Relaxed structures: Ni3Al

In Ni3Al at 12 GPa, every Ni atom was replaced by Mn, Fe, Cu or Ru. Each began in the structure of Ni3Al, and the atoms and the lattice relaxed at 12 GPa within its symmetry.

Fe3Al (Fm-3m), at 12 GPa, spin-polarized, relaxed in PBEsol (Quantum ESPRESSO):
{"group": "Fm-3m", "cell": {"a": 5.56}, "sites": [["Al", "4b", 0, 0, 0.5], ["Fe", "4a", 0, 0, 0], ["Fe", "8c", 0.25, 0.25, 0.25]]}

Cu3Al (Fm-3m), at 12 GPa, relaxed in PBEsol (Quantum ESPRESSO):
{"group": "Fm-3m", "cell": {"a": 5.638}, "sites": [["Al", "4b", 0, 0, 0.5], ["Cu", "4a", 0, 0, 0], ["Cu", "8c", 0.25, 0.25, 0.25]]}

Ru3Al (Fm-3m), at 12 GPa, spin-polarized, relaxed in PBEsol (Quantum ESPRESSO):
{"group": "Fm-3m", "cell": {"a": 5.928}, "sites": [["Al", "4b", 0, 0, 0.5], ["Ru", "4a", 0, 0, 0], ["Ru", "8c", 0.25, 0.25, 0.25]]}
